Relaxed structures: InGa3N3Sb

Biaxial strain was applied to InGa3N3Sb in the (001) plane. Positive strain is tensile. Indices refer to the conventional cell of the ordered crystal (Cm). The atoms and the rest of the lattice relaxed, so that the only stress is the imposed one.

InGa3N3Sb (Cm), relaxed in r2SCAN (VASP):
{"group": "Cm", "cell": {"a": 15.104, "b": 3.408, "c": 6.316, "beta": 113.11}, "sites": [["Ga", "2a", 0.0279, 0, 0.665], ["Ga", "2a", 0.0299, 0.5, 0.2295], ["Ga", "2a", 0.1893, 0.5, 0.0189], ["In", "2a", 0.2074, 0, 0.528], ["N", "2a", 0.0285, 0, 0.3708], ["N", "2a", 0.1726, 0, 0.8548], ["N", "2a", 0.1741, 0.5, 0.2997], ["Sb", "2a", 0.4203, 0, 0.7833]]}

InGa3N3Sb (Cm), relaxed in PBEsol (VASP):
{"group": "Cm", "cell": {"a": 15.008, "b": 3.386, "c": 6.318, "beta": 112.68}, "sites": [["Ga", "2a", 0.0278, 0, 0.6662], ["Ga", "2a", 0.0305, 0.5, 0.2312], ["Ga", "2a", 0.1878, 0.5, 0.0149], ["In", "2a", 0.2079, 0, 0.5265], ["N", "2a", 0.029, 0, 0.3731], ["N", "2a", 0.1729, 0, 0.8523], ["N", "2a", 0.1748, 0.5, 0.2976], ["Sb", "2a", 0.4193, 0, 0.7883]]}

InGa3N3Sb (Cm), relaxed in AM05 (SIESTA):
{"group": "Cm", "cell": {"a": 15.152, "b": 3.411, "c": 6.389, "beta": 112.98}, "sites": [["Ga", "2a", 0.028, 0, 0.6647], ["Ga", "2a", 0.0305, 0.5, 0.2306], ["Ga", "2a", 0.1859, 0.5, 0.0152], ["In", "2a", 0.2083, 0, 0.5277], ["N", "2a", 0.0288, 0, 0.3725], ["N", "2a", 0.1727, 0, 0.8528], ["N", "2a", 0.1748, 0.5, 0.2991], ["Sb", "2a", 0.4211, 0, 0.7874]]}

InGa3N3Sb (Cm), -2.4% biaxial strain in the (001) plane, relaxed in r2SCAN (VASP):
{"group": "Cm", "cell": {"a": 14.729, "b": 3.328, "c": 6.381, "beta": 110.7}, "sites": [["Ga", "2a", 0.0266, 0, 0.6699], ["Ga", "2a", 0.0306, 0.5, 0.2355], ["Ga", "2a", 0.1893, 0.5, 0.0088], ["In", "2a", 0.2103, 0, 0.519], ["N", "2a", 0.0279, 0, 0.3797], ["N", "2a", 0.1713, 0, 0.8437], ["N", "2a", 0.1758, 0.5, 0.2892], ["Sb", "2a", 0.4182, 0, 0.8041]]}

InGa3N3Sb (Cm), -2.4% biaxial strain in the (001) plane, relaxed in PBEsol (VASP):
{"group": "Cm", "cell": {"a": 14.649, "b": 3.305, "c": 6.375, "beta": 110.36}, "sites": [["Ga", "2a", 0.0264, 0, 0.6713], ["Ga", "2a", 0.0309, 0.5, 0.2366], ["Ga", "2a", 0.1887, 0.5, 0.0061], ["In", "2a", 0.2106, 0, 0.5177], ["N", "2a", 0.0286, 0, 0.3819], ["N", "2a", 0.1717, 0, 0.8414], ["N", "2a", 0.1763, 0.5, 0.2871], ["Sb", "2a", 0.4168, 0, 0.8078]]}

InGa3N3Sb (Cm), -2.4% biaxial strain in the (001) plane, relaxed in AM05 (SIESTA):
{"group": "Cm", "cell": {"a": 14.785, "b": 3.329, "c": 6.456, "beta": 110.88}, "sites": [["Ga", "2a", 0.0268, 0, 0.6692], ["Ga", "2a", 0.0309, 0.5, 0.236], ["Ga", "2a", 0.1862, 0.5, 0.007], ["In", "2a", 0.2112, 0, 0.5195], ["N", "2a", 0.0279, 0, 0.3807], ["N", "2a", 0.1719, 0, 0.8429], ["N", "2a", 0.1761, 0.5, 0.2889], ["Sb", "2a", 0.4191, 0, 0.8058]]}

InGa3N3Sb (Cm), -1.2% biaxial strain in the (001) plane, relaxed in r2SCAN (VASP):
{"group": "Cm", "cell": {"a": 14.909, "b": 3.369, "c": 6.349, "beta": 112.03}, "sites": [["Ga", "2a", 0.0273, 0, 0.6674], ["Ga", "2a", 0.03, 0.5, 0.2324], ["Ga", "2a", 0.1897, 0.5, 0.0143], ["In", "2a", 0.2087, 0, 0.5236], ["N", "2a", 0.028, 0, 0.375], ["N", "2a", 0.1723, 0, 0.8495], ["N", "2a", 0.1748, 0.5, 0.2944], ["Sb", "2a", 0.4192, 0, 0.7934]]}

InGa3N3Sb (Cm), -1.2% biaxial strain in the (001) plane, relaxed in PBEsol (VASP):
{"group": "Cm", "cell": {"a": 14.828, "b": 3.346, "c": 6.349, "beta": 111.69}, "sites": [["Ga", "2a", 0.0272, 0, 0.6686], ["Ga", "2a", 0.0304, 0.5, 0.2336], ["Ga", "2a", 0.1884, 0.5, 0.011], ["In", "2a", 0.2091, 0, 0.5224], ["N", "2a", 0.0286, 0, 0.3771], ["N", "2a", 0.1726, 0, 0.8474], ["N", "2a", 0.1753, 0.5, 0.2924], ["Sb", "2a", 0.4183, 0, 0.7974]]}

InGa3N3Sb (Cm), -1.2% biaxial strain in the (001) plane, relaxed in AM05 (SIESTA):
{"group": "Cm", "cell": {"a": 14.967, "b": 3.37, "c": 6.424, "beta": 112.04}, "sites": [["Ga", "2a", 0.0276, 0, 0.6671], ["Ga", "2a", 0.0305, 0.5, 0.2333], ["Ga", "2a", 0.1862, 0.5, 0.0113], ["In", "2a", 0.2096, 0, 0.5237], ["N", "2a", 0.0282, 0, 0.3765], ["N", "2a", 0.1726, 0, 0.8481], ["N", "2a", 0.1753, 0.5, 0.2938], ["Sb", "2a", 0.4201, 0, 0.7963]]}

InGa3N3Sb (Cm), +1.2% biaxial strain in the (001) plane, relaxed in r2SCAN (VASP):
{"group": "Cm", "cell": {"a": 15.272, "b": 3.45, "c": 6.275, "beta": 113.95}, "sites": [["Ga", "2a", 0.0276, 0, 0.6622], ["Ga", "2a", 0.0303, 0.5, 0.2268], ["Ga", "2a", 0.1888, 0.5, 0.0223], ["In", "2a", 0.2063, 0, 0.5321], ["N", "2a", 0.0294, 0, 0.3671], ["N", "2a", 0.1724, 0, 0.8594], ["N", "2a", 0.1741, 0.5, 0.3054], ["Sb", "2a", 0.4211, 0, 0.7746]]}

InGa3N3Sb (Cm), +1.2% biaxial strain in the (001) plane, relaxed in PBEsol (VASP):
{"group": "Cm", "cell": {"a": 15.188, "b": 3.427, "c": 6.283, "beta": 113.59}, "sites": [["Ga", "2a", 0.0282, 0, 0.6638], ["Ga", "2a", 0.0306, 0.5, 0.2286], ["Ga", "2a", 0.1873, 0.5, 0.0187], ["In", "2a", 0.2067, 0, 0.5304], ["N", "2a", 0.0297, 0, 0.3693], ["N", "2a", 0.1729, 0, 0.8571], ["N", "2a", 0.1744, 0.5, 0.3029], ["Sb", "2a", 0.4202, 0, 0.7793]]}

InGa3N3Sb (Cm), +1.2% biaxial strain in the (001) plane, relaxed in AM05 (SIESTA):
{"group": "Cm", "cell": {"a": 15.332, "b": 3.452, "c": 6.353, "beta": 113.88}, "sites": [["Ga", "2a", 0.0283, 0, 0.6625], ["Ga", "2a", 0.0306, 0.5, 0.2278], ["Ga", "2a", 0.1856, 0.5, 0.0189], ["In", "2a", 0.207, 0, 0.5315], ["N", "2a", 0.0296, 0, 0.3689], ["N", "2a", 0.1727, 0, 0.8575], ["N", "2a", 0.1745, 0.5, 0.3043], ["Sb", "2a", 0.4217, 0, 0.7786]]}

InGa3N3Sb (Cm), +2.4% biaxial strain in the (001) plane, relaxed in r2SCAN (VASP):
{"group": "Cm", "cell": {"a": 15.24, "b": 3.491, "c": 6.233, "beta": 113.06}, "sites": [["Ga", "2a", 0.0275, 0, 0.3952], ["Ga", "2a", 0.0305, 0.5, 0.8372], ["Ga", "2a", 0.1883, 0.5, 0.3504], ["In", "2a", 0.2051, 0, 0.8743], ["N", "2a", 0.0305, 0, 0.6972], ["N", "2a", 0.1725, 0, 0.4807], ["N", "2a", 0.174, 0.5, 0.0369], ["Sb", "2a", 0.4216, 0, 0.0781]]}

InGa3N3Sb (Cm), +2.4% biaxial strain in the (001) plane, relaxed in PBEsol (VASP):
{"group": "Cm", "cell": {"a": 15.269, "b": 3.468, "c": 6.246, "beta": 113.64}, "sites": [["Ga", "2a", 0.3131, 0, 0.6489], ["Ga", "2a", 0.4691, 0, 0.164], ["Ga", "2a", 0.4717, 0.5, 0.6046], ["In", "2a", 0.2944, 0.5, 0.1233], ["N", "2a", 0.3259, 0, 0.9602], ["N", "2a", 0.3272, 0.5, 0.5164], ["N", "2a", 0.4694, 0.5, 0.3044], ["Sb", "2a", 0.0792, 0.5, 0.9282]]}

InGa3N3Sb (Cm), +2.4% biaxial strain in the (001) plane, relaxed in AM05 (SIESTA):
{"group": "Cm", "cell": {"a": 15.375, "b": 3.492, "c": 6.313, "beta": 113.55}, "sites": [["Ga", "2a", 0.0283, 0, 0.3963], ["Ga", "2a", 0.0308, 0.5, 0.8367], ["Ga", "2a", 0.1854, 0.5, 0.3483], ["In", "2a", 0.2057, 0, 0.8764], ["N", "2a", 0.0307, 0, 0.6958], ["N", "2a", 0.1726, 0, 0.4832], ["N", "2a", 0.1743, 0.5, 0.0389], ["Sb", "2a", 0.4221, 0, 0.0744]]}

InGa3N3Sb (Cm), +2.4% biaxial strain in the (001) plane, other dimensions held, relaxed in r2SCAN (VASP):
{"group": "Cm", "cell": {"a": 15.452, "b": 3.491, "c": 6.338, "beta": 113.57}, "sites": [["Ga", "2a", 0.0282, 0, 0.6616], ["Ga", "2a", 0.0321, 0.5, 0.2294], ["Ga", "2a", 0.1849, 0.5, 0.0187], ["In", "2a", 0.2049, 0, 0.5291], ["N", "2a", 0.0323, 0, 0.3701], ["N", "2a", 0.1704, 0, 0.8585], ["N", "2a", 0.1741, 0.5, 0.3052], ["Sb", "2a", 0.4231, 0, 0.7774]]}

InGa3N3Sb (Cm), +2.4% biaxial strain in the (001) plane, other dimensions held, relaxed in PBEsol (VASP):
{"group": "Cm", "cell": {"a": 15.368, "b": 3.468, "c": 6.34, "beta": 113.17}, "sites": [["Ga", "2a", 0.0284, 0, 0.6624], ["Ga", "2a", 0.0325, 0.5, 0.2309], ["Ga", "2a", 0.1834, 0.5, 0.0155], ["In", "2a", 0.2054, 0, 0.5281], ["N", "2a", 0.0326, 0, 0.3716], ["N", "2a", 0.1707, 0, 0.8565], ["N", "2a", 0.1745, 0.5, 0.3034], ["Sb", "2a", 0.4224, 0, 0.7816]]}

InGa3N3Sb (Cm), +2.4% biaxial strain in the (001) plane, other dimensions held, relaxed in AM05 (SIESTA):
{"group": "Cm", "cell": {"a": 15.513, "b": 3.492, "c": 6.413, "beta": 113.48}, "sites": [["Ga", "2a", 0.0286, 0, 0.6618], ["Ga", "2a", 0.0323, 0.5, 0.2301], ["Ga", "2a", 0.1822, 0.5, 0.0159], ["In", "2a", 0.2057, 0, 0.5286], ["N", "2a", 0.0327, 0, 0.3718], ["N", "2a", 0.1705, 0, 0.8566], ["N", "2a", 0.1744, 0.5, 0.3041], ["Sb", "2a", 0.4237, 0, 0.7812]]}
